Relaxed structures: WS2

The crystal structure of WS2 was changed from trigonal prismatic (2H) to R3m or octahedral (1T). The composition was held, and the atoms and the lattice relaxed within each structure's symmetry.

WS2 (P-3m1), unstable to distortion according to a learned potential, relaxed in PBE+D3(BJ) (GPAW):
{"group": "P-3m1", "cell": {"a": 3.186, "c": 5.883}, "sites": [["S", "2d", "1/3", "2/3", 0.2674], ["W", "1a", 0, 0, 0]]}
